Tetragonal La2Ni4AlSi3 from first principles

This crystal was built from La2Ni4GaSi3 (P-4m2) by replacing Ga by Al.

How was it computed?
r2SCAN: meta-GGA DFT (VASP), gave the structure
HSE06: hybrid DFT (VASP), at the r2SCAN geometry
PBEsol: plane-wave DFT (VASP), relaxed for itself
MACE-MPA-0: machine-learned potential, relaxed for itself

Computing times, on virtual CPUs of a shared AMD EPYC server
Method | k-points | One run
r2SCAN (VASP) | 8×8×4 | 3.1 min on 6 CPUs
PBEsol (VASP) | 8×8×4 | 2.2 min on 4 CPUs
r2SCAN-L (VASP) | 8×8×4 | 27 min on 2 CPUs
HSE06 (VASP) | 8×8×4 | 52 min on 16 CPUs
MACE-MPA-0 | n/a | under 1 s on 1 CPU
One run is the wall time to compute the 10-atom cell from scratch, at fixed geometry with those k-points, plus any analysis of its bands, orbitals and charges, which differs between methods. HSE06 (VASP) takes its exact exchange from every second k-point along each axis.

The properties listed below are for a state with no moment on Ni. HSE06 tends to make a metal's bands too wide and its moments too large, so a GGA is often nearer to measurement. The density of states is a broadened average over interpolated bands, and can be 20% or more from the value at the Fermi level itself.

Where are the atoms?
{"space_group": "P-4m2 (No. 115)", "abc_angstrom": [4.088, 4.088, 9.78], "angles": [90, 90, 90], "sites": [["Si", "1d", 0, 0, 0.5], ["Si", "2g", 0.5, 0, 0.1203], ["Ni", "1a", 0, 0, 0], ["Ni", "1b", 0.5, 0.5, 0], ["Ni", "2g", 0.5, 0, 0.3678], ["Al", "1c", 0.5, 0.5, 0.5], ["La", "2g", 0, 0.5, 0.2465]]}

What is known of its stability?
At 0 K, MACE-MPA-0 finds no imaginary vibration in a supercell of 40 atoms.

What does the calculation predict?
Method | Formation energy (eV/atom) | Volume per atom (Å³) | Bulk modulus (GPa) | Density of states at E_F (states/eV per atom)
r2SCAN | −0.751 | 16.34 | n/a | 0.68
HSE06 | n/a | n/a | n/a | 0.48
PBEsol | −0.781 | 15.99 | n/a | 0.74
MACE-MPA-0 | −0.759 | 16.53 | 100 | n/a

It has no band gap in r2SCAN. It has none in HSE06 either. r2SCAN in the program GPAW has no result, as it didn't converge within the allowed steps.